Relaxed structures: Sc2Te3

A uniaxial stress strained a sheet of Sc2Te3 along a shortest lattice vector. Positive strain is tensile. The atoms and the rest of the lattice relaxed, so that the only stress is the imposed one.

A sheet of Sc2Te3, relaxed in PBE (VASP):
5
Lattice="4.1488 0 0 -2.0744 3.5929 0 0 0 19.9101" pbc="T T F"
Te 0 2.395 6.502
Sc 2.074 1.198 8.04
Te 0 0 9.955
Sc 0 2.395 11.87
Te 2.074 1.198 13.408

A sheet of Sc2Te3, relaxed in r2SCAN (GPAW):
5
Lattice="4.1467 0 0 -2.0734 3.5912 0 0 0 19.9101" pbc="T T F"
Te 0 2.394 6.523
Sc 2.073 1.197 8.04
Te 0 0 9.955
Sc 0 2.394 11.87
Te 2.073 1.197 13.387

A sheet of Sc2Te3, relaxed in LDA (CP2K):
5
Lattice="4.0389 0 0 -2.0195 3.4978 0 0 0 19.9101" pbc="T T F"
Te 0 2.332 6.564
Sc 2.019 1.166 8.092
Te 0 0 9.955
Sc 0 2.332 11.818
Te 2.019 1.166 13.346

A sheet of Sc2Te3, -2% uniaxial strain along a shortest lattice vector, relaxed in PBE (VASP):
5
Lattice="4.0658 0 0 -2.0329 3.6086 0 0 0 19.9101" pbc="T T F"
Te 0 2.427 6.475
Sc 2.033 1.204 8.031
Te 0 0 9.955
Sc 0 2.404 11.879
Te 2.033 1.182 13.435

A sheet of Sc2Te3, -1% uniaxial strain along a shortest lattice vector, relaxed in PBE (VASP):
5
Lattice="4.1073 0 0 -2.0536 3.6009 0 0 0 19.9101" pbc="T T F"
Te 0 2.411 6.489
Sc 2.054 1.201 8.036
Te 0 0 9.955
Sc 0 2.4 11.874
Te 2.054 1.19 13.421

A sheet of Sc2Te3, +1% uniaxial strain along a shortest lattice vector, relaxed in PBE (VASP):
5
Lattice="4.1902 0 0 -2.0951 3.5848 0 0 0 19.9101" pbc="T T F"
Te 0 2.38 6.515
Sc 2.095 1.195 8.044
Te 0 0 9.955
Sc 0 2.39 11.866
Te 2.095 1.205 13.395

A sheet of Sc2Te3, +2% uniaxial strain along a shortest lattice vector, relaxed in PBE (VASP):
5
Lattice="4.2317 0 0 -2.1159 3.5766 0 0 0 19.9101" pbc="T T F"
Te 0 2.364 6.528
Sc 2.116 1.193 8.047
Te 0 0 9.955
Sc 0 2.384 11.863
Te 2.116 1.212 13.382

A sheet of Sc2Te3, +2% uniaxial strain along a shortest lattice vector, relaxed in PBEsol (GPAW):
5
Lattice="4.1468 0 0 -2.0734 3.5054 0 0 0 19.9101" pbc="T T F"
Te 0 2.313 6.56
Sc 2.073 1.165 8.083
Te 0 0 9.955
Sc 0 2.341 11.827
Te 2.073 1.193 13.35

A sheet of Sc2Te3, +2% uniaxial strain along a shortest lattice vector, relaxed in r2SCAN (GPAW):
5
Lattice="4.2298 0 0 -2.1149 3.5752 0 0 0 19.9101" pbc="T T F"
Te 0 2.367 6.549
Sc 2.115 1.195 8.047
Te 0 0 9.955
Sc 0 2.38 11.863
Te 2.115 1.208 13.361

A sheet of Sc2Te3, +2% uniaxial strain along a shortest lattice vector, relaxed in LDA (CP2K):
5
Lattice="4.1197 0 0 -2.0599 3.4825 0 0 0 19.9101" pbc="T T F"
Te 0 2.299 6.59
Sc 2.06 1.158 8.099
Te 0 0 9.955
Sc 0 2.325 11.811
Te 2.06 1.184 13.32

A sheet of Sc2Te3, +2% uniaxial strain along a shortest lattice vector, other dimensions held, relaxed in PBE (VASP):
5
Lattice="4.2317 0 0 -2.1159 3.5929 0 0 0 19.9101" pbc="T T F"
Te 0 2.38 6.536
Sc 2.116 1.199 8.05
Te 0 0 9.955
Sc 0 2.394 11.86
Te 2.116 1.213 13.374
